Relaxed structures: CsAlCl4

One point defect at a time was put into CsAlCl4: Al vacancy; Cl vacancy (site 1 of 3). The perfect cell has 24 atoms. Its lattice was held, and the atoms relaxed.

A neutral Al vacancy in CsAlCl4 (Pnma), 24-atom cell, spin-polarized, relaxed in HSE06 (doubtful: the cell, or its vacuum, may be too small for this result):
23
Lattice="0 7.2576 0 0 0 9.6335 11.9052 0 0" pbc="T T T"
Cl 4.113 5.443 0.271
Cs 2.188 1.814 0.922
Cl 7.429 5.443 1.516
Cl 10.952 3.69 1.743
Cl 10.952 7.196 1.743
Al 5.341 5.443 2.005
Al 11.323 5.443 2.948
Cs 8.144 1.814 3.2
Cl 4.911 3.68 3.167
Cl 4.911 7.207 3.167
Cl 1.464 5.443 3.549
Cl 9.954 5.443 4.588
Cl 11.662 1.814 5.253
Cl 7.136 0.056 6.315
Cl 7.136 3.572 6.315
Cs 3.879 5.443 6.32
Cl 10.457 1.814 6.829
Al 6.789 1.814 7.495
Cl 1.181 4.149 8.032
Cl 1.181 6.738 8.032
Cl 4.75 1.814 8.126
Cs 9.877 5.443 8.248
Cl 8.205 1.814 9.117

A neutral Al vacancy in CsAlCl4 (Pnma), 24-atom cell, spin-polarized, relaxed in PBEsol (doubtful: the cell, or its vacuum, may be too small for this result):
23
Lattice="0 7.0411 0 0 0 9.3906 11.6386 0 0" pbc="T T T"
Cl 3.923 5.281 0.264
Cs 2.145 1.76 0.948
Cl 7.294 5.281 1.429
Cl 10.708 3.53 1.636
Cl 10.708 7.032 1.636
Al 5.21 5.281 1.96
Al 11.069 5.281 2.852
Cl 4.807 0.006 3.132
Cl 4.807 3.514 3.132
Cs 8.017 1.76 3.16
Cl 1.478 5.281 3.461
Cl 9.667 5.281 4.468
Cl 11.244 1.76 5.087
Cl 6.983 3.527 6.123
Cl 6.983 7.035 6.123
Cs 3.803 5.281 6.161
Cl 10.086 1.76 6.743
Al 6.691 1.76 7.304
Cl 1.155 3.985 7.801
Cl 1.155 6.577 7.801
Cl 4.691 1.76 8.045
Cs 9.67 5.281 8.014
Cl 8.195 1.76 8.873

A neutral Al vacancy in CsAlCl4 (Pnma), 24-atom cell, spin-polarized, relaxed in r2SCAN (doubtful: the cell, or its vacuum, may be too small for this result):
23
Lattice="0 7.0901 0 0 0 9.4564 11.7407 0 0" pbc="T T T"
Cl 4 5.318 0.271
Cs 2.183 1.773 1.012
Cl 7.35 5.318 1.468
Cl 10.801 3.568 1.656
Cl 10.801 7.067 1.656
Al 5.265 5.318 1.98
Al 11.172 5.318 2.863
Cl 4.852 3.552 3.144
Cl 4.852 7.083 3.144
Cs 8.087 1.773 3.19
Cl 1.482 5.318 3.457
Cl 9.8 5.318 4.502
Cl 11.43 1.773 5.067
Cl 7.034 0.012 6.197
Cl 7.034 3.534 6.197
Cs 3.837 5.318 6.205
Cl 10.253 1.773 6.69
Al 6.71 1.773 7.378
Cl 1.148 4.001 7.857
Cl 1.148 6.634 7.857
Cl 4.689 1.773 8.055
Cs 9.707 5.318 8.087
Cl 8.173 1.773 8.967

A neutral Al vacancy in CsAlCl4 (Pnma), 24-atom cell, spin-polarized, relaxed in r2SCAN+D3(BJ)-ATM (doubtful: the cell, or its vacuum, may be too small for this result):
23
Lattice="0 7.0181 0 0 0 9.3529 11.6494 0 0" pbc="T T T"
Cl 3.971 5.264 0.254
Cs 2.175 1.755 1.041
Cl 7.318 5.264 1.456
Cl 10.717 3.516 1.617
Cl 10.717 7.011 1.617
Al 5.233 5.264 1.961
Al 11.091 5.264 2.82
Cl 4.818 0.011 3.121
Cl 4.818 3.498 3.121
Cs 8.041 1.755 3.172
Cl 1.494 5.264 3.403
Cl 9.725 5.264 4.462
Cl 11.374 1.755 5.007
Cl 6.976 3.514 6.125
Cs 3.801 5.264 6.132
Cl 6.976 7.013 6.125
Cl 10.174 1.755 6.612
Al 6.637 1.755 7.3
Cl 1.131 3.948 7.772
Cl 1.131 6.579 7.772
Cl 4.607 1.755 7.943
Cs 9.615 5.264 7.998
Cl 8.089 1.755 8.896

A neutral Cl vacancy (site 1 of 3) in CsAlCl4 (Pnma), 24-atom cell, spin-polarized, relaxed in HSE06:
23
Lattice="0 7.2576 0 0 0 9.6335 11.9052 0 0" pbc="T T T"
Cl 3.459 5.443 0.547
Cl 6.965 5.443 1.046
Cs 2.161 1.814 1.358
Cl 10.95 3.707 1.672
Cl 10.95 7.18 1.672
Al 5.052 5.443 1.986
Al 11.115 5.443 2.936
Cl 4.843 3.696 3.232
Cl 4.843 7.19 3.232
Cs 8.137 1.814 3.302
Cl 1.093 5.443 3.94
Cl 9.471 5.443 4.309
Cl 10.611 1.814 5.957
Cl 7.036 0.07 6.503
Al 0.817 1.814 6.487
Cl 7.036 3.559 6.503
Cs 3.889 5.443 6.515
Al 6.781 1.814 7.737
Cl 1.115 0.084 7.815
Cl 1.115 3.544 7.815
Cs 9.894 5.443 8.012
Cl 4.775 1.814 8.486
Cl 8.259 1.814 9.277

A neutral Cl vacancy (site 1 of 3) in CsAlCl4 (Pnma), 24-atom cell, spin-polarized, relaxed in PBEsol:
23
Lattice="0 7.0411 0 0 0 9.3906 11.6386 0 0" pbc="T T T"
Cl 3.342 5.281 0.513
Cl 6.856 5.281 1.047
Cs 2.133 1.76 1.318
Cl 10.702 3.544 1.579
Cl 10.702 7.017 1.579
Al 4.928 5.281 1.965
Al 10.883 5.281 2.847
Cs 7.965 1.76 3.234
Cl 4.705 3.533 3.212
Cl 4.705 7.029 3.212
Cl 1.143 5.281 3.834
Cl 9.245 5.281 4.231
Cl 10.282 1.76 5.877
Cl 6.918 0.013 6.279
Al 0.786 1.76 6.311
Cl 6.918 3.507 6.279
Cs 3.824 5.281 6.346
Al 6.63 1.76 7.507
Cl 1.115 0.037 7.648
Cl 1.115 3.484 7.648
Cs 9.675 5.281 7.826
Cl 4.587 1.76 8.175
Cl 8.067 1.76 9.089

A neutral Cl vacancy (site 1 of 3) in CsAlCl4 (Pnma), 24-atom cell, spin-polarized, relaxed in r2SCAN:
23
Lattice="0 7.0901 0 0 0 9.4564 11.7407 0 0" pbc="T T T"
Cl 3.372 5.318 0.538
Cl 6.889 5.318 1.016
Cs 2.135 1.773 1.381
Cl 10.787 3.584 1.606
Cl 10.787 7.051 1.606
Al 4.976 5.318 1.964
Al 10.962 5.318 2.872
Cs 8.016 1.773 3.233
Cl 4.772 3.574 3.214
Cl 4.772 7.061 3.214
Cl 1.118 5.318 3.86
Cl 9.322 5.318 4.249
Cl 10.441 1.773 5.838
Cl 6.958 0.03 6.338
Cl 6.958 3.515 6.338
Al 0.818 1.773 6.363
Cs 3.845 5.318 6.391
Al 6.695 1.773 7.571
Cl 1.109 0.051 7.701
Cl 1.109 3.494 7.701
Cs 9.737 5.318 7.892
Cl 4.681 1.773 8.311
Cl 8.173 1.773 9.112

A neutral Cl vacancy (site 1 of 3) in CsAlCl4 (Pnma), 24-atom cell, spin-polarized, relaxed in r2SCAN+D3(BJ)-ATM:
23
Lattice="0 7.0181 0 0 0 9.3529 11.6494 0 0" pbc="T T T"
Cl 3.278 5.264 0.553
Cl 6.807 5.264 0.924
Cs 2.105 1.755 1.421
Cl 10.706 3.537 1.578
Cl 10.706 6.991 1.578
Al 4.922 5.264 1.929
Al 10.855 5.264 2.85
Cs 7.934 1.755 3.163
Cl 4.747 3.526 3.189
Cl 4.747 7.001 3.189
Cl 1.077 5.264 3.885
Cl 9.179 5.264 4.181
Cl 10.402 1.755 5.665
Cl 6.89 0.02 6.266
Al 0.848 1.755 6.269
Cl 6.89 3.489 6.266
Cs 3.815 5.264 6.339
Al 6.673 1.755 7.513
Cl 1.094 0.044 7.624
Cl 1.094 3.465 7.624
Cs 9.661 5.264 7.791
Cl 4.699 1.755 8.35
Cl 8.224 1.755 8.979
